Relaxed structures: Cd4Sn8Zn4O15N

A second N atom was put on O sites at different distances from the first, in N-doped CdSn2ZnO4. All runs used one cell of 32 atoms, in which the atoms and the lattice relaxed.

Cd4Sn8Zn4O15N (Cm), spin-polarized, relaxed in r2SCAN+D3(BJ):
{"group": "Cm", "cell": {"a": 9.457, "b": 13.164, "c": 9.05, "beta": 120.83}, "sites": [["Cd", "2a", 0.4777, 0, 0.2979], ["Cd", "2a", 0.4968, 0.5, 0.3112], ["Cd", "4b", 0.4881, 0.2503, 0.3094], ["N", "2a", 0.2521, 0, 0.5714], ["O", "2a", 0.2351, 0, 0.0393], ["O", "2a", 0.2536, 0.5, 0.0733], ["O", "2a", 0.279, 0.5, 0.5862], ["O", "4b", 0.1277, 0.3771, 0.2837], ["O", "4b", 0.1299, 0.1286, 0.2729], ["O", "4b", 0.2478, 0.2502, 0.0644], ["O", "4b", 0.269, 0.2489, 0.5776], ["O", "4b", 0.3896, 0.374, 0.8868], ["O", "4b", 0.4016, 0.127, 0.8978], ["Sn", "2a", 0.2338, 0.5, 0.813], ["Sn", "2a", 0.2572, 0, 0.8114], ["Sn", "4b", 0.234, 0.2487, 0.8137], ["Sn", "4b", 0.3532, 0.123, 0.5061], ["Sn", "4b", 0.3565, 0.3738, 0.5093], ["Zn", "4b", 0.124, 0.1263, 0.0548], ["Zn", "4b", 0.1358, 0.3749, 0.0717]]}

Cd4Sn8Zn4O15N (Cm), spin-polarized, relaxed in rVV10:
{"group": "Cm", "cell": {"a": 9.635, "b": 13.609, "c": 9.278, "beta": 121.19}, "sites": [["Cd", "2a", 0.4842, 0, 0.2942], ["Cd", "2a", 0.4966, 0.5, 0.31], ["Cd", "4b", 0.4916, 0.2494, 0.3051], ["N", "2a", 0.2443, 0, 0.5672], ["O", "2a", 0.2394, 0, 0.0456], ["O", "2a", 0.2553, 0.5, 0.0793], ["O", "2a", 0.2575, 0.5, 0.5759], ["O", "4b", 0.1275, 0.1271, 0.2713], ["O", "4b", 0.1313, 0.3764, 0.2846], ["O", "4b", 0.2499, 0.2503, 0.0705], ["O", "4b", 0.2566, 0.2475, 0.5707], ["O", "4b", 0.3944, 0.3744, 0.8792], ["O", "4b", 0.4045, 0.1264, 0.8954], ["Sn", "2a", 0.2361, 0.5, 0.8138], ["Sn", "2a", 0.2601, 0, 0.8135], ["Sn", "4b", 0.237, 0.2494, 0.8155], ["Sn", "4b", 0.3502, 0.1233, 0.5072], ["Sn", "4b", 0.3556, 0.3744, 0.52], ["Zn", "4b", 0.1264, 0.126, 0.0573], ["Zn", "4b", 0.1381, 0.375, 0.0735]]}

Cd4Sn8Zn4O15N (Cm), spin-polarized, relaxed in r2SCAN+rVV10:
{"group": "Cm", "cell": {"a": 9.448, "b": 13.164, "c": 9.045, "beta": 120.83}, "sites": [["Cd", "2a", 0.4778, 0, 0.2979], ["Cd", "2a", 0.4968, 0.5, 0.311], ["Cd", "4b", 0.4883, 0.2503, 0.3096], ["N", "2a", 0.2517, 0, 0.5713], ["O", "2a", 0.2353, 0, 0.0393], ["O", "2a", 0.2537, 0.5, 0.0732], ["O", "2a", 0.2781, 0.5, 0.586], ["O", "4b", 0.128, 0.3771, 0.2838], ["O", "4b", 0.1302, 0.1286, 0.273], ["O", "4b", 0.248, 0.2502, 0.0644], ["O", "4b", 0.2684, 0.2489, 0.5776], ["O", "4b", 0.3895, 0.3741, 0.8864], ["O", "4b", 0.4015, 0.1271, 0.8976], ["Sn", "2a", 0.2334, 0.5, 0.8128], ["Sn", "2a", 0.2569, 0, 0.8113], ["Sn", "4b", 0.2337, 0.2488, 0.8134], ["Sn", "4b", 0.3536, 0.123, 0.5066], ["Sn", "4b", 0.3568, 0.3738, 0.5098], ["Zn", "4b", 0.1241, 0.1264, 0.0548], ["Zn", "4b", 0.1358, 0.3749, 0.0717]]}

Cd2Sn4Zn2O7N (P1), close pair, relaxed in r2SCAN+D3(BJ):
32
Lattice="-4.7502 6.534 -0.1773 -4.9121 -6.6434 -0.1892 -4.5204 -0.0503 7.7132" pbc="T T T"
O -1.912 -0.039 0.204
O -4.394 -1.741 0.483
O -4.35 1.715 0.487
O -4.253 -4.967 0.612
O -4.147 4.876 0.766
Sn -7.952 -0.087 1.128
Sn -7.957 3.217 1.138
Sn -7.992 -3.43 1.182
Sn -3.642 -0.023 1.173
O -9.594 -0.041 2.833
O -4.759 -3.326 3.017
N -4.266 0.005 3.114
O -4.515 3.243 3.117
Sn -10.599 -1.784 3.457
Sn -10.539 1.623 3.617
Sn -5.532 1.595 3.781
Sn -5.453 -1.604 3.89
Cd -7.872 -0.214 4.51
Cd -12.716 -0.169 5.124
O -9.377 -1.737 5.164
O -9.213 1.419 5.209
Cd -7.953 -3.393 5.359
Cd -7.831 3.131 5.436
N -9.18 4.812 5.465
O -4.531 1.615 5.596
Zn -10.363 -1.787 6.856
O -11.38 -0.102 6.915
Zn -10.303 1.553 6.853
O -11.379 3.195 6.939
O -11.399 -3.448 6.979
Zn -10.158 4.814 7.136
Zn -10.345 -5.102 7.174

Cd2Sn4Zn2O7N (P1), close pair, relaxed in rVV10:
32
Lattice="-4.7858 6.7724 -0.1406 -4.9239 -6.8676 -0.1499 -4.6104 -0.0445 7.9014" pbc="T T T"
O -1.988 -0.036 0.074
O -4.459 -1.789 0.571
O -4.44 1.766 0.632
O -4.33 -5.154 0.688
O -4.299 5.037 0.901
Sn -8.028 -0.085 1.232
Sn -3.667 -0.029 1.221
Sn -8.028 3.322 1.207
Sn -8.025 -3.52 1.275
O -9.538 -0.008 3.017
O -4.745 -3.425 3.169
N -4.223 -0.01 3.237
O -4.422 3.331 3.328
Sn -10.609 -1.835 3.503
Sn -5.588 1.645 3.813
Sn -10.575 1.682 3.769
Sn -5.52 -1.642 3.964
Cd -7.931 -0.207 4.873
Cd -12.839 -0.127 5.313
O -9.485 -1.763 5.352
O -9.261 1.507 5.446
Cd -8.108 -3.511 5.493
Cd -7.954 3.31 5.59
N -9.284 5.032 5.629
O -4.64 1.651 5.718
Zn -10.495 -1.812 7.065
O -11.502 -0.078 7.112
Zn -10.43 1.627 7.088
O -11.514 -3.535 7.184
O -6.733 -3.458 7.249
Zn -10.299 4.998 7.316
Zn -10.483 -5.257 7.354

Cd2Sn4Zn2O7N (P1), close pair, relaxed in r2SCAN+rVV10:
32
Lattice="-4.7413 6.5394 -0.1687 -4.9017 -6.6482 -0.1833 -4.5227 -0.0482 7.7059" pbc="T T T"
O -1.912 -0.04 0.196
O -4.387 -1.745 0.49
O -4.342 1.72 0.499
O -4.243 -4.971 0.619
O -4.144 4.879 0.784
Sn -7.934 -0.086 1.144
Sn -7.971 -3.432 1.195
Sn -3.637 -0.024 1.177
Sn -7.938 3.219 1.151
O -9.567 -0.037 2.838
O -4.74 -3.328 3.023
N -4.259 0.006 3.119
O -4.501 3.243 3.123
Sn -10.581 -1.783 3.446
Sn -10.524 1.625 3.617
Sn -5.533 1.598 3.773
Sn -5.452 -1.606 3.887
Cd -7.864 -0.212 4.541
Cd -12.698 -0.162 5.125
O -9.374 -1.735 5.166
O -9.206 1.421 5.217
Cd -7.952 -3.394 5.356
Cd -7.825 3.136 5.43
N -9.169 4.82 5.47
O -4.536 1.618 5.59
Zn -10.359 -1.787 6.857
O -11.369 -0.099 6.919
Zn -10.297 1.559 6.858
O -11.37 3.201 6.942
O -11.39 -3.449 6.985
Zn -10.148 4.818 7.139
Zn -10.336 -5.105 7.172

Cd2Sn4Zn2O7N (Cm), middle pair, relaxed in r2SCAN+D3(BJ):
{"group": "Cm", "cell": {"a": 9.531, "b": 13.265, "c": 8.908, "beta": 119.89}, "sites": [["Cd", "2a", 0.0078, 0, 0.6915], ["Cd", "2a", 0.0446, 0.5, 0.7331], ["Cd", "4b", 0.0092, 0.2487, 0.6905], ["N", "2a", 0.2603, 0.5, 0.4213], ["N", "2a", 0.2796, 0.5, 0.9861], ["O", "2a", 0.1953, 0, 0.3968], ["O", "2a", 0.2491, 0, 0.9249], ["O", "4b", 0.0848, 0.3682, 0.1052], ["O", "4b", 0.1154, 0.128, 0.1088], ["O", "4b", 0.2352, 0.2501, 0.4258], ["O", "4b", 0.2487, 0.252, 0.9265], ["O", "4b", 0.3712, 0.3747, 0.7265], ["O", "4b", 0.377, 0.1203, 0.7139], ["Sn", "2a", 0.2094, 0.5, 0.1674], ["Sn", "2a", 0.2642, 0, 0.1873], ["Sn", "4b", 0.149, 0.1272, 0.4974], ["Sn", "4b", 0.1538, 0.3786, 0.493], ["Sn", "4b", 0.2635, 0.2531, 0.1817], ["Zn", "4b", 0.3571, 0.1276, 0.9233], ["Zn", "4b", 0.3797, 0.3773, 0.9531]]}

Cd2Sn4Zn2O7N (Cm), middle pair, relaxed in rVV10:
{"group": "Cm", "cell": {"a": 9.706, "b": 13.704, "c": 9.122, "beta": 120.35}, "sites": [["Cd", "2a", 0.0066, 0, 0.6893], ["Cd", "2a", 0.0325, 0.5, 0.73], ["Cd", "4b", 0.006, 0.2474, 0.6963], ["N", "2a", 0.2687, 0.5, 0.4225], ["N", "2a", 0.273, 0.5, 0.9786], ["O", "2a", 0.2272, 0, 0.4144], ["O", "2a", 0.2462, 0, 0.9172], ["O", "4b", 0.084, 0.37, 0.1111], ["O", "4b", 0.1092, 0.1275, 0.1156], ["O", "4b", 0.247, 0.2511, 0.9217], ["O", "4b", 0.2477, 0.2511, 0.4324], ["O", "4b", 0.3701, 0.3771, 0.7257], ["O", "4b", 0.3762, 0.1226, 0.7164], ["Sn", "2a", 0.2098, 0.5, 0.1659], ["Sn", "2a", 0.2616, 0, 0.185], ["Sn", "4b", 0.1515, 0.1263, 0.4888], ["Sn", "4b", 0.1539, 0.3787, 0.4863], ["Sn", "4b", 0.2608, 0.2516, 0.1814], ["Zn", "4b", 0.3566, 0.1272, 0.9241], ["Zn", "4b", 0.3743, 0.378, 0.9486]]}

Cd2Sn4Zn2O7N (Cm), middle pair, relaxed in r2SCAN+rVV10:
{"group": "Cm", "cell": {"a": 9.521, "b": 13.27, "c": 8.904, "beta": 119.91}, "sites": [["Cd", "2a", 0.0077, 0, 0.6918], ["Cd", "2a", 0.0445, 0.5, 0.7331], ["Cd", "4b", 0.009, 0.2487, 0.6906], ["N", "2a", 0.2605, 0.5, 0.4217], ["N", "2a", 0.2798, 0.5, 0.9862], ["O", "2a", 0.1956, 0, 0.3965], ["O", "2a", 0.2492, 0, 0.925], ["O", "4b", 0.085, 0.3681, 0.1054], ["O", "4b", 0.1158, 0.1281, 0.1089], ["O", "4b", 0.2355, 0.2501, 0.4258], ["O", "4b", 0.2487, 0.2521, 0.9266], ["O", "4b", 0.3709, 0.3746, 0.7264], ["O", "4b", 0.3767, 0.1202, 0.7137], ["Sn", "2a", 0.2095, 0.5, 0.1676], ["Sn", "2a", 0.2646, 0, 0.1874], ["Sn", "4b", 0.1485, 0.1272, 0.4968], ["Sn", "4b", 0.1533, 0.3786, 0.4925], ["Sn", "4b", 0.264, 0.2531, 0.1822], ["Zn", "4b", 0.3571, 0.1277, 0.9233], ["Zn", "4b", 0.3798, 0.3772, 0.9532]]}

Cd2Sn4Zn2O7N (P1), far pair, relaxed in r2SCAN+D3(BJ):
32
Lattice="-4.5542 6.6841 0.0594 -4.4835 -6.6351 0.0882 -4.6362 0.0082 7.8499" pbc="T T T"
O -4.103 1.73 0.811
O -3.974 -1.653 0.992
O -4.095 5.024 0.987
O -4.096 -4.996 1.231
Sn -7.487 -3.27 1.564
Sn -3.121 0.102 1.579
Sn -7.349 -0.03 1.67
Sn -7.359 3.41 1.694
Sn -5.408 -5.037 3.116
O -4.307 -3.249 3.307
O -8.789 -0.084 3.421
N -4.205 0.071 3.434
O -4.304 3.281 3.412
Sn -5.446 -1.585 3.901
Sn -9.971 -1.701 4.016
Sn -5.466 1.653 4.018
N -10.018 1.708 5.301
Cd -7.349 -3.304 5.451
Cd -11.969 0.075 5.528
Cd -7.925 0.292 5.61
Cd -7.976 3.121 5.564
O -8.893 -1.657 5.792
O -9.01 5.029 5.809
O -8.881 -4.91 5.888
Zn -10.171 1.708 7.314
Zn -9.967 -1.704 7.418
Zn -5.532 -1.565 7.371
O -6.622 3.318 7.381
Zn -9.944 -4.94 7.483
O -6.638 0.082 7.521
O -11.056 -0.042 7.564
O -11.107 3.42 7.602

Cd2Sn4Zn2O7N (P1), far pair, relaxed in rVV10:
32
Lattice="-4.7717 6.9382 0.0631 -4.6359 -6.8454 0.1105 -4.8462 0.0194 7.9897" pbc="T T T"
O -4.308 1.796 0.839
O -4.166 -1.648 0.984
O -4.31 5.199 0.967
O -4.256 -5.151 1.257
Sn -7.788 -3.34 1.603
Sn -3.303 0.142 1.593
Sn -7.714 0.008 1.664
Sn -7.746 3.581 1.688
Sn -5.525 -5.23 3.332
O -4.468 -3.335 3.364
O -9.097 -0.08 3.482
N -4.324 0.062 3.509
O -4.488 3.412 3.514
Sn -5.673 -1.653 3.91
Sn -10.35 -1.709 4.057
Sn -5.674 1.707 4.059
N -9.959 1.777 5.532
Cd -7.836 -3.343 5.632
Cd -12.607 0.07 5.694
Cd -8.338 3.36 5.744
O -4.755 -1.673 5.834
Cd -8.256 0.288 5.834
O -9.319 -1.67 5.909
O -9.259 -5.093 6.021
Zn -10.608 1.81 7.419
Zn -5.794 -1.624 7.522
O -6.877 3.461 7.458
Zn -10.425 -1.691 7.559
O -11.543 0.009 7.614
Zn -10.348 -5.057 7.657
O -6.898 0.101 7.735
O -11.605 3.564 7.656

Cd2Sn4Zn2O7N (P1), far pair, relaxed in r2SCAN+rVV10:
32
Lattice="-4.5483 6.6813 0.057 -4.4817 -6.635 0.0865 -4.6286 0.0064 7.85" pbc="T T T"
O -4.101 1.729 0.812
O -3.974 -1.657 0.99
O -4.094 5.024 0.989
O -4.093 -4.996 1.229
Sn -7.483 -3.271 1.563
Sn -3.118 0.098 1.576
Sn -7.34 -0.032 1.666
Sn -7.349 3.406 1.691
Sn -5.405 -5.036 3.113
O -4.3 -3.25 3.308
O -8.777 -0.083 3.421
N -4.198 0.07 3.434
O -4.294 3.28 3.41
Sn -5.44 -1.586 3.901
Sn -9.961 -1.702 4.012
Sn -5.46 1.653 4.015
N -10.019 1.708 5.295
Cd -7.34 -3.309 5.449
Cd -11.956 0.074 5.524
Cd -7.908 0.285 5.606
Cd -7.966 3.115 5.562
O -8.882 -1.661 5.789
O -8.995 5.026 5.807
O -8.875 -4.911 5.885
Zn -10.155 1.703 7.31
Zn -9.957 -1.71 7.414
Zn -5.524 -1.566 7.37
O -6.616 3.315 7.381
Zn -9.933 -4.942 7.482
O -6.63 0.079 7.519
O -11.043 -0.046 7.561
O -11.092 3.415 7.599
